Relaxed structures: BeZn3Te4

In BeZn3Te4, one Te atom in 16 (next to 2 Be and 2 Zn) was replaced by P or Se. All runs used one cell of 32 atoms, in which the atoms and the lattice relaxed.

P substituting for Te (next to 2 Be and 2 Zn) in BeZn3Te4 (P-4m2), 1 in 16, relaxed in r2SCAN (VASP):
32
Lattice="0 8.3834 0 -8.3702 0 0 4.1851 4.1917 12.0334" pbc="T T T"
Te -6.25 4.211 1.288
Te -2.12 4.211 1.288
Te -6.25 8.364 1.288
Te -2.12 8.364 1.288
Zn 0 4.203 2.836
Zn 0 8.372 2.836
Zn -4.185 4.193 2.901
Zn -4.185 8.382 2.901
Te 0 2.096 4.414
Te 0 6.288 4.434
Te -4.185 2.096 4.471
Te -4.185 6.288 4.497
Zn -2.079 10.479 6.033
Zn 2.079 10.479 6.033
Zn -2.063 6.288 6.055
Zn 2.063 6.288 6.055
Te -2.038 4.178 7.616
Te 2.038 4.178 7.616
Te -2.038 8.397 7.616
Te 2.038 8.397 7.616
Zn -4.185 4.164 9.114
Zn -4.185 8.411 9.114
Zn 0 3.934 9.342
Zn 0 8.641 9.342
Te -4.185 6.288 10.687
Te 0 6.288 10.651
Te -4.185 10.479 10.708
P 0 10.479 10.766
Be -1.866 10.479 11.881
Be 1.866 10.479 11.881
Be -2.059 6.288 12.016
Be 2.059 6.288 12.016

P substituting for Te (next to 2 Be and 2 Zn) in BeZn3Te4 (P-4m2), 1 in 16, relaxed in PBEsol (GPAW):
32
Lattice="0 8.3042 0 -8.292 0 0 4.146 4.1521 11.9173" pbc="T T T"
Te -6.192 4.174 1.271
Te -2.1 4.174 1.271
Te -6.192 8.282 1.271
Te -2.1 8.282 1.271
Zn 0 4.166 2.807
Zn 0 8.29 2.807
Zn -4.146 4.159 2.873
Zn -4.146 8.297 2.873
Te -4.146 2.076 4.422
Te 0 2.076 4.367
Te 0 6.228 4.395
Te -4.146 6.228 4.459
Zn -2.043 6.228 6.005
Zn 2.043 6.228 6.005
Zn -2.06 10.38 5.967
Zn 2.06 10.38 5.967
Te -2.016 4.136 7.545
Te 2.016 4.136 7.545
Te -2.016 8.321 7.545
Te 2.016 8.321 7.545
Zn -4.146 4.125 9.026
Zn -4.146 8.331 9.026
Zn 0 3.901 9.248
Zn 0 8.556 9.248
Te 0 6.228 10.543
Te -4.146 6.228 10.586
Te -4.146 10.38 10.614
P 0 10.38 10.671
Be -1.869 10.38 11.771
Be 1.869 10.38 11.771
Be -2.041 6.228 11.898
Be 2.041 6.228 11.898

Se substituting for Te (next to 2 Be and 2 Zn) in BeZn3Te4 (P-4m2), 1 in 16, relaxed in r2SCAN (VASP):
32
Lattice="0 8.4378 0 -8.434 0 0 4.217 4.2189 11.9857" pbc="T T T"
Te -6.298 4.239 1.298
Te -2.136 4.239 1.298
Te -6.298 8.417 1.298
Te -2.136 8.417 1.298
Zn 0 4.243 2.839
Zn 0 8.414 2.839
Zn -4.217 4.234 2.907
Zn -4.217 8.423 2.907
Te -4.217 2.109 4.442
Te 0 2.109 4.383
Te 0 6.328 4.433
Te -4.217 6.328 4.496
Zn -2.093 2.109 5.976
Zn 2.093 2.109 5.976
Zn -2.078 6.328 6.033
Zn 2.078 6.328 6.033
Te -2.083 4.195 7.573
Te 2.083 4.195 7.573
Te -2.083 8.462 7.573
Te 2.083 8.462 7.573
Zn -4.217 4.207 9.096
Zn -4.217 8.45 9.096
Zn 0 4.116 9.184
Zn 0 8.541 9.184
Te 0 6.328 10.648
Te -4.217 6.328 10.658
Te -4.217 10.547 10.663
Se 0 10.547 10.681
Be -1.988 10.547 11.909
Be 1.988 10.547 11.909
Be -2.095 6.328 11.983
Be 2.095 6.328 11.983

Se substituting for Te (next to 2 Be and 2 Zn) in BeZn3Te4 (P-4m2), 1 in 16, relaxed in PBEsol (GPAW):
32
Lattice="0 8.3639 0 -8.3582 0 0 4.1791 4.1819 11.8676" pbc="T T T"
Be -6.259 2.091 -0.001
Be -2.099 2.091 -0.001
Te -6.242 4.203 1.282
Te -2.117 4.203 1.282
Te -6.242 8.343 1.282
Te -2.117 8.343 1.282
Zn 0 4.21 2.811
Zn 0 8.336 2.811
Zn -4.179 4.196 2.878
Zn -4.179 8.35 2.878
Te 0 2.091 4.336
Te -4.179 2.091 4.399
Te 0 6.273 4.392
Te -4.179 6.273 4.452
Zn -2.072 2.091 5.917
Zn 2.072 2.091 5.917
Zn -2.061 6.273 5.978
Zn 2.061 6.273 5.978
Te -2.062 4.158 7.498
Te 2.062 4.158 7.498
Te -2.062 8.388 7.498
Te 2.062 8.388 7.498
Zn -4.179 4.171 9.003
Zn -4.179 8.375 9.003
Zn 0 4.086 9.097
Zn 0 8.46 9.097
Te 0 6.273 10.549
Te -4.179 6.273 10.553
Te -4.179 10.455 10.561
Se 0 10.455 10.574
Be -1.975 10.455 11.788
Be 1.975 10.455 11.788
